Relaxed structures: ZrPtPdIn

In ZrPtPdIn, one In atom in 8 was replaced by Ge or Sn. All runs used one cell of 32 atoms, in which the atoms and the lattice relaxed.

ZrPtPdIn (F-43m), relaxed in PBEsol:
{"group": "F-43m", "cell": {"a": 6.548}, "sites": [["In", "4b", 0, 0, 0.5], ["Pd", "4d", 0.25, 0.25, 0.75], ["Pt", "4c", 0.25, 0.25, 0.25], ["Zr", "4a", 0, 0, 0]]}

ZrPtPdIn (F-43m), relaxed in HSE06:
{"group": "F-43m", "cell": {"a": 6.584}, "sites": [["In", "4b", 0, 0, 0.5], ["Pd", "4d", 0.25, 0.25, 0.75], ["Pt", "4c", 0.25, 0.25, 0.25], ["Zr", "4a", 0, 0, 0]]}

Ge substituting for In in ZrPtPdIn (F-43m), 1 in 8, relaxed in r2SCAN:
32
Lattice="0.0006 6.5793 6.5804 6.5809 0 6.5809 6.5804 6.5793 0.0006" pbc="T T T"
Pt 1.627 1.625 1.619
Pt 4.956 4.954 1.617
Ge 3.29 3.289 3.283
In 6.581 6.579 3.298
Pd 4.79 4.788 4.782
Pd 8.371 8.371 4.784
Pt 4.954 1.625 4.947
Pt 1.625 4.954 4.949
Pt 8.195 4.965 4.959
Pt 4.966 8.191 4.959
Zr 3.291 3.29 6.575
In 6.581 3.304 6.573
In 3.306 6.579 6.573
Zr 6.581 6.579 6.573
In 9.856 6.579 6.573
In 6.581 9.851 6.573
Pt 4.967 4.965 8.188
Pt 8.196 8.191 8.188
Pd 11.475 8.265 8.26
Pd 8.264 11.474 8.256
Pd 8.372 4.788 8.365
Pd 4.791 8.371 8.363
In 6.581 6.579 9.849
Zr 6.58 3.29 9.864
Zr 3.291 6.579 9.863
Zr 9.871 6.579 9.864
Zr 6.583 9.869 9.864
In 9.871 9.87 9.864
Pd 8.268 8.265 11.468
Pd 11.479 11.474 11.471
Zr 6.582 6.579 13.154
Zr 9.872 9.869 13.153

Ge substituting for In in ZrPtPdIn (F-43m), 1 in 8, relaxed in PBEsol:
32
Lattice="-0.0004 6.5344 6.534 6.5336 0 6.5336 6.534 6.5344 -0.0004" pbc="T T T"
Pt 1.639 1.639 1.631
Pt 4.894 4.895 1.632
Ge 3.267 3.266 3.259
In 6.533 6.534 3.271
Pd 4.774 4.774 4.766
Pd 8.293 8.293 4.767
Pt 4.895 1.639 4.887
Pt 1.639 4.895 4.887
Pt 8.144 4.925 4.916
Pt 4.923 8.145 4.916
Zr 3.267 3.267 6.534
In 6.534 3.279 6.526
In 3.279 6.534 6.526
Zr 6.534 6.535 6.526
In 9.788 6.534 6.527
In 6.534 9.79 6.526
Pt 4.923 4.925 8.136
Pt 8.144 8.145 8.136
Pd 11.412 8.19 8.182
Pd 8.189 11.413 8.182
Pd 8.294 4.774 8.286
Pd 4.774 8.293 8.286
Zr 6.525 3.267 9.793
Zr 3.266 6.526 9.793
In 6.534 6.534 9.781
Zr 9.8 6.543 9.793
Zr 6.541 9.801 9.793
In 9.8 9.802 9.793
Pd 8.189 8.19 11.404
Pd 11.412 11.413 11.404
Zr 6.533 6.534 13.06
Zr 9.8 9.801 13.052

Sn substituting for In in ZrPtPdIn (F-43m), 1 in 8, relaxed in r2SCAN:
{"group": "F-43m", "cell": {"a": 13.19}, "sites": [["In", "4c", 0.25, 0.25, 0.25], ["In", "24f", 0, 0, 0.2498], ["Pd", "16e", 0.1251, 0.1251, 0.1251], ["Pd", "16e", 0.1251, 0.1251, 0.6251], ["Pt", "16e", 0.1248, 0.1248, 0.3752], ["Pt", "16e", 0.1251, 0.1251, 0.8749], ["Sn", "4d", 0.25, 0.25, 0.75], ["Zr", "4a", 0, 0, 0], ["Zr", "4b", 0, 0, 0.5], ["Zr", "24g", 0.0007, 0.25, 0.25]]}

Sn substituting for In in ZrPtPdIn (F-43m), 1 in 8, relaxed in PBEsol:
{"group": "F-43m", "cell": {"a": 13.102}, "sites": [["In", "4c", 0.25, 0.25, 0.25], ["In", "24f", 0, 0, 0.2499], ["Pd", "16e", 0.1249, 0.1249, 0.1249], ["Pd", "16e", 0.1251, 0.1251, 0.6251], ["Pt", "16e", 0.1248, 0.1248, 0.3752], ["Pt", "16e", 0.1252, 0.1252, 0.8748], ["Sn", "4d", 0.25, 0.25, 0.75], ["Zr", "4a", 0, 0, 0], ["Zr", "4b", 0, 0, 0.5], ["Zr", "24g", 0.0007, 0.25, 0.25]]}

Sn substituting for In in ZrPtPdIn (F-43m), 1 in 8, relaxed in HSE06:
{"group": "F-43m", "cell": {"a": 13.17}, "sites": [["In", "4c", 0.25, 0.25, 0.25], ["In", "24f", 0, 0, 0.2498], ["Pd", "16e", 0.1247, 0.1247, 0.1247], ["Pd", "16e", 0.1251, 0.1251, 0.6251], ["Pt", "16e", 0.125, 0.125, 0.375], ["Pt", "16e", 0.1255, 0.1255, 0.8745], ["Sn", "4d", 0.25, 0.25, 0.75], ["Zr", "4a", 0, 0, 0], ["Zr", "4b", 0, 0, 0.5], ["Zr", "24g", 0.0007, 0.25, 0.25]]}
